Relaxed structures: NiSi2

In NiSi2, every Ni atom was replaced by Ti, Co or Ru. Each began in the structure of NiSi2, and the atoms and the lattice relaxed within its symmetry.

TiSi2 (Fm-3m), spin-polarized, unstable to distortion according to a learned potential, relaxed in PBE (VASP):
{"group": "Fm-3m", "cell": {"a": 5.944}, "sites": [["Si", "8c", 0.25, 0.25, 0.25], ["Ti", "4a", 0, 0, 0]]}
